Relaxed structures: WMoS2Se2

In WMoS2Se2, one W atom in 6 was replaced by Fe or Nb. All runs used one cell of 36 atoms, in which the atoms and the lattice relaxed.

Fe substituting for W in WMoS2Se2 (P-3m1), 1 in 6, spin-polarized, relaxed in r2SCAN+D3(BJ) (VASP):
{"group": "P31m", "cell": {"a": 5.61, "c": 25.259}, "sites": [["Fe", "1a", 0, 0, 0.1309], ["Mo", "1a", 0, 0, 0.6185], ["Mo", "2b", "1/3", "2/3", 0.6185], ["Mo", "3c", 0, 0.3335, 0.38], ["S", "1a", 0, 0, 0.4399], ["S", "1a", 0, 0, 0.8094], ["S", "2b", "1/3", "2/3", 0.44], ["S", "2b", "1/3", "2/3", 0.8094], ["S", "3c", 0, 0.3333, 0.5585], ["S", "3c", 0, 0.3335, 0.191], ["Se", "1a", 0, 0, 0.3131], ["Se", "1a", 0, 0, 0.937], ["Se", "2b", "1/3", "2/3", 0.313], ["Se", "2b", "1/3", "2/3", 0.9371], ["Se", "3c", 0, 0.3333, 0.6855], ["Se", "3c", 0, 0.3334, 0.0651], ["W", "2b", "1/3", "2/3", 0.1327], ["W", "3c", 0, 0.3335, 0.8698]]}

Fe substituting for W in WMoS2Se2 (P-3m1), 1 in 6, spin-polarized, relaxed in PBE+D3(BJ) (VASP):
{"group": "P31m", "cell": {"a": 5.562, "c": 24.731}, "sites": [["Fe", "1a", 0, 0, 0.1315], ["Mo", "1a", 0, 0, 0.6188], ["Mo", "2b", "1/3", "2/3", 0.6188], ["Mo", "3c", 0, 0.3335, 0.3796], ["S", "1a", 0, 0, 0.4414], ["S", "1a", 0, 0, 0.808], ["S", "2b", "1/3", "2/3", 0.4414], ["S", "2b", "1/3", "2/3", 0.808], ["S", "3c", 0, 0.3187, 0.1911], ["S", "3c", 0, 0.3333, 0.557], ["Se", "1a", 0, 0, 0.3106], ["Se", "1a", 0, 0, 0.9399], ["Se", "2b", "1/3", "2/3", 0.3102], ["Se", "2b", "1/3", "2/3", 0.9402], ["Se", "3c", 0, 0.3212, 0.0635], ["Se", "3c", 0, 0.3333, 0.688], ["W", "2b", "1/3", "2/3", 0.132], ["W", "3c", 0, 0.3334, 0.8704]]}

Nb substituting for W in WMoS2Se2 (P-3m1), 1 in 6, spin-polarized, relaxed in r2SCAN+D3(BJ) (VASP):
{"group": "P31m", "cell": {"a": 5.63, "c": 25.187}, "sites": [["Mo", "1a", 0, 0, 0.6187], ["Mo", "2b", "1/3", "2/3", 0.6187], ["Mo", "3c", 0, 0.3333, 0.38], ["Nb", "1a", 0, 0, 0.1319], ["S", "1a", 0, 0, 0.44], ["S", "1a", 0, 0, 0.8095], ["S", "2b", "1/3", "2/3", 0.4399], ["S", "2b", "1/3", "2/3", 0.8095], ["S", "3c", 0, 0.3333, 0.5587], ["S", "3c", 0, 0.3409, 0.192], ["Se", "1a", 0, 0, 0.313], ["Se", "1a", 0, 0, 0.9372], ["Se", "2b", "1/3", "2/3", 0.313], ["Se", "2b", "1/3", "2/3", 0.9371], ["Se", "3c", 0, 0.3333, 0.6857], ["Se", "3c", 0, 0.3383, 0.0639], ["W", "2b", "1/3", "2/3", 0.1316], ["W", "3c", 0, 0.3333, 0.8699]]}

Nb substituting for W in WMoS2Se2 (P-3m1), 1 in 6, spin-polarized, relaxed in PBE+D3(BJ) (VASP):
{"group": "P31m", "cell": {"a": 5.595, "c": 24.647}, "sites": [["Mo", "1a", 0, 0, 0.6189], ["Mo", "2b", "1/3", "2/3", 0.6189], ["Mo", "3c", 0, 0.3332, 0.3799], ["Nb", "1a", 0, 0, 0.1316], ["S", "1a", 0, 0, 0.4416], ["S", "1a", 0, 0, 0.8077], ["S", "2b", "1/3", "2/3", 0.4415], ["S", "2b", "1/3", "2/3", 0.8077], ["S", "3c", 0, 0.3333, 0.5572], ["S", "3c", 0, 0.3403, 0.1937], ["Se", "1a", 0, 0, 0.3107], ["Se", "1a", 0, 0, 0.9396], ["Se", "2b", "1/3", "2/3", 0.3107], ["Se", "2b", "1/3", "2/3", 0.9396], ["Se", "3c", 0, 0.3333, 0.6881], ["Se", "3c", 0, 0.3377, 0.0613], ["W", "2b", "1/3", "2/3", 0.1314], ["W", "3c", 0, 0.3333, 0.8699]]}
